Crystal record: NiFeOS (R3m)

This crystal was built from MnFeOS (R3m; itself made from FeO by substitution) by replacing Mn by Ni.

Structure relaxed by PBEsol in the program VASP. Relaxed separately: the machine-learned potential PET-OMat-S.

Computing times, on virtual CPUs of a shared server
Method | k-points | One run
PBEsol (VASP) | 14×14×14 | 2.3 min on 12 CPUs
PET-OMat-S | n/a | under 1 s on 1 CPU
One run is the wall time to compute the 4-atom cell from scratch, at fixed geometry with those k-points, plus any analysis of its bands, orbitals and charges, which differs between methods.

The spins were started parallel, and another order may lie lower.

Property | Method and value
Volume per atom (Å³) | PET-OMat-S gives 13.03

At 0 K, PET-OMat-S finds it unstable, with imaginary vibration at the zone centre (down to 26i cm⁻¹).

The crystal is trigonal (R3m). Its primitive cell in fractional coordinates:
a, b, c = 3.025, 3.025, 5.741 Å; α, β, γ = 90°, 105.28°, 120°
O 0.5048 0.2524 0.7572
S 0.5061 0.753 0.2591
Ni 0.0107 0.5054 0.5161
Fe 0.9784 0.9892 0.9675